Crystal record: YPtInAl4 (P4/mmm)

This crystal was built from YRhInAl4 (P4/mmm) by replacing Rh by Pt.

Method
r2SCAN: meta-GGA DFT (our DFT code), gave the structure
PBEsol: plane-wave DFT (our DFT code), relaxed for itself

Computing times, on virtual CPUs of a shared AMD EPYC server
Method | k-points | One run
r2SCAN (our DFT code) | 9×9×6 | 52 s on 1 CPU
PBEsol (our DFT code) | 9×9×6 | 34 s on 1 CPU
r2SCAN+SOC (our DFT code) | 9×9×6 | 78 s on 1 CPU
MS-B86bl (VASP) | 9×9×6 | not given
HSE06 (our DFT code) | 7×7×5 | 37 s on 4 CPUs
One run is the wall time to compute the 7-atom cell from scratch, at fixed geometry with those k-points, plus any analysis of its bands, orbitals and charges, which differs between methods.

The resistivity is only the part that phonons cause in a perfect, ordered crystal, by the Boltzmann equation with harmonic phonons and no thermal expansion. In tests, half of 74 compounds measured 1.1 to 2 times r2SCAN's value, or 1.2 to 2.1 times PBEsol's, in part from their defects. A quarter measured more, carbides often several times as much, and a few about a third less than was computed. Spin-orbit coupling is left out, and can matter with Pt: in tests with Ta, W, Re, Ir and Pt, leaving it out put the resistivity 4 to 36% low. The mean over directions is the inverse of the mean conductivity, and is near a polycrystal's value.

Properties
Property | Method and value
Formation energy (eV/atom) | r2SCAN gives −0.655, PBEsol gives −0.609
Volume per atom (Å³) | r2SCAN gives 19.12, PBEsol gives 18.85
Resistivity from phonons at 300 K (mean over directions), in μΩ cm | r2SCAN gives 17.9, PBEsol gives 17.9
Bulk modulus (GPa) | PBEsol gives 97

It has no band gap in r2SCAN, and the states at the Fermi level are mainly Al p and Y d. It has none in HSE06 either.

Stability
At 0 K, r2SCAN finds no imaginary vibration in a supercell of 126 atoms, though the machine-learned potential SevenNet-l3i5 finds a vibration that is very soft or unstable.

Structure
The crystal is tetragonal (P4/mmm). Its primitive cell in extended XYZ format, in Å:
7
Lattice="4.3795 0 0 0 4.3795 0 0 0 6.9764" pbc="T T T"
Al 0 2.19 2.13
Al 0 2.19 4.847
Al 2.19 0 2.13
Al 2.19 0 4.847
Y 0 0 0
Pt 0 0 3.488
In 2.19 2.19 0